Relaxed structures: TiVSi4

Films of TiVSi4 with (010) faces were cut to different thicknesses. Each has the bulk's composition, and bare surfaces. Indices refer to the conventional cell of the ordered crystal (P21/m). The in-plane lattice was held at the bulk's, and all atoms relaxed.

The (010) surface of TiVSi4 (P21/m), 3.6 Å film, relaxed in PBE (GPAW):
12
Lattice="6.9846 0 0 -1.7431 6.6414 0 0 0 14.7824" pbc="T T F"
Si 0.131 0.571 6.353
Si 3.375 0.56 6.351
Si 5.334 3.392 6.479
Ti 3.504 5.324 6.487
Si 1.668 3.411 6.689
V -0.004 5.34 6.957
V 5.246 1.301 7.825
Si 3.574 3.23 8.094
Ti 1.738 1.318 8.295
Si -0.093 3.25 8.303
Si 1.867 6.081 8.431
Si 5.111 6.071 8.43

The (010) surface of TiVSi4 (P21/m), 5.3 Å film, relaxed in PBE (GPAW):
18
Lattice="6.9846 0 0 -1.7431 6.6414 0 0 0 16.5648" pbc="T T F"
Si 0.019 0.704 6.364
Si 3.475 0.688 6.369
Si 1.705 3.333 6.483
Si 5.273 3.35 6.515
Ti 3.497 5.314 6.502
V 0.003 5.304 6.729
Ti 1.745 1.337 8.282
V 5.242 1.355 8.282
Si -0.001 3.322 8.282
Si 3.501 3.33 8.282
Si 1.784 5.924 8.282
Si 5.207 5.929 8.282
V 0.003 5.304 9.836
Si 5.273 3.35 10.05
Si 1.705 3.333 10.082
Ti 3.497 5.314 10.063
Si 0.019 0.704 10.201
Si 3.475 0.688 10.196

The (010) surface of TiVSi4 (P21/m), 7.1 Å film, relaxed in PBE (GPAW):
24
Lattice="6.9846 0 0 -1.7431 6.6414 0 0 0 18.3472" pbc="T T F"
Si 0.007 0.647 6.367
Si 3.488 0.64 6.376
Si 1.705 3.305 6.478
Si 5.283 3.296 6.493
Ti 3.498 5.287 6.544
V 0.001 5.264 6.726
Si 3.504 3.295 8.206
Ti 1.741 1.333 8.264
V 5.249 1.35 8.302
Si 0.001 3.304 8.261
Si 1.745 5.845 8.293
Si 5.241 5.853 8.287
V -0.008 5.291 10.045
Si 0.001 0.789 10.06
Si 3.496 0.797 10.054
Si 1.738 3.346 10.141
Si 5.24 3.337 10.086
Ti 3.5 5.308 10.083
V 5.24 1.377 11.621
Ti 1.743 1.355 11.803
Si -0.041 3.345 11.854
Si 3.536 3.336 11.869
Si 1.753 6.002 11.971
Si 5.235 5.995 11.98
